Crystal record: BeZn4S3Se2 (R3m)

BeZn4S3Se2 was built from MgCd4S3Se2 (R3m; itself made from CdS by substitution) by replacing Cd by Zn, then replacing Mg by Be.

How was it computed?
We optimised the atoms and lattice with plane-wave HSE06 in our DFT code, keeping the symmetry. For comparison we relaxed it with r2SCAN (our DFT code) and the machine-learned potential MACE-MPA-0.

Computing times, on virtual CPUs of a shared AMD EPYC server
Method | k-points | One run
HSE06 (our DFT code) | 7×7×7 | 2.1 min on 8 CPUs
r2SCAN (our DFT code) | 7×7×7 | 94 s on 1 CPU
HLE17 (VASP) | 7×7×7 | not given
LAK (VASP) | 7×7×7 | not given
CAM-B3LYP (our DFT code) | 4×4×4 | 1.7 min on 2 CPUs
MACE-MPA-0 | n/a | under 1 s on 1 CPU
One run is the wall time to compute the 10-atom cell from scratch, at fixed geometry with those k-points, plus any analysis of its bands, orbitals and charges, which differs between methods.

The formation energy's elemental references include the S8 molecule.

What does the calculation predict?
Property | HSE06 | r2SCAN | MACE-MPA-0
Band gap (eV) | 2.74 | 2.25 | n/a
Formation energy (eV/atom) | −0.914 | −0.928 | −0.769
Volume per atom (Å³) | 20.07 | 19.79 | 20.44
Bulk modulus (GPa) | n/a | n/a | 66
Harmonic-mean electron mass (m_e) | 0.190 | 0.190 | n/a
Harmonic-mean hole mass (m_e) | 0.41 | 0.42 | n/a

In HSE06 the gap is direct. CAM-B3LYP typically makes a semiconductor's gap 2.5 eV too wide. The hybrid CAM-B3LYP in our DFT code disagrees on the band gap, giving 5.41 eV.

What is known of its stability?
At 0 K, PBEsol in our DFT code finds no imaginary vibration at the zone centre.

Where are the atoms?
The crystal is trigonal, R3m (No. 160, hexagonal axes), with a = 3.838 Å, c = 47.211 Å. Its sites are Be 3a (0, 0, 0.3999); S 3a (0, 0, 0.0538), 3a (0, 0, 0.4439), 3a (0, 0, 0.6539); Se 3a (0, 0, 0.8458), 3a (0, 0, 0.2510); Zn 3a (0, 0, 0.0041), 3a (0, 0, 0.7938), 3a (0, 0, 0.1993), 3a (0, 0, 0.6045). Be has 4 S at 2.08 to 2.30 Å.